Crystal record: HfZr2TiN2 (Pm)

The starting structure is that of Hf2N (P4_2/mnm), with 1/2 of the Hf replaced by Zr and 1/4 of the Hf replaced by Ti in one ordered arrangement.

Method
VASP relaxed the cell in r2SCAN, with PBE PAW potentials (N, Ti_sv, Zr_sv, Hf_pv), a 520 eV cutoff, Gaussian smearing of 0.1 eV. A copy was also relaxed with PBEsol (VASP) and the machine-learned potential SevenNet-l3i5.

Computing times, on virtual CPUs of a shared Intel Xeon server
Method | k-points | One run
r2SCAN (VASP) | 7×11×7 | 4.1 min on 2 CPUs
PBEsol (VASP) | 7×11×7 | 2.9 min on 1 CPU
SCAN (VASP) | 7×11×7 | 5.5 min on 2 CPUs
HSEsol (VASP) | 4×6×4 | 10 min on 16 CPUs
SevenNet-l3i5 | n/a | under 1 s on 1 CPU
One run is the wall time to compute the 6-atom cell from scratch, at fixed geometry with those k-points, plus any analysis of its bands, orbitals and charges, which differs between methods.

The density of states is a broadened average over interpolated bands, and can be 20% or more from the value at the Fermi level itself.

Structure
The crystal is monoclinic, Pm (No. 6), with a = 5.276 Å, b = 3.222 Å, c = 5.286 Å, β = 91.8°. Its sites are N 1a (0.006, 0, 0.016), 1b (0.487, 1/2, 0.480); Ti 1a (0.301, 0, 0.300); Zr 1a (0.702, 0, 0.703), 1b (0.208, 1/2, 0.794); Hf 1b (0.796, 1/2, 0.207).

Properties
Property | r2SCAN | PBEsol | SevenNet-l3i5
Formation energy (eV/atom) | −1.406 | −1.397 | −1.268
Volume per atom (Å³) | 14.97 | 14.64 | 15.22
Bulk modulus (GPa) | n/a | n/a | 175
Density of states at E_F (states/eV per atom) | 0.43 | 0.48 | n/a

It has no band gap in r2SCAN, and the states at the Fermi level are mainly Zr d and Ti d.

Stability
At 0 K, SevenNet-l3i5 finds no imaginary vibration in a supercell of 48 atoms.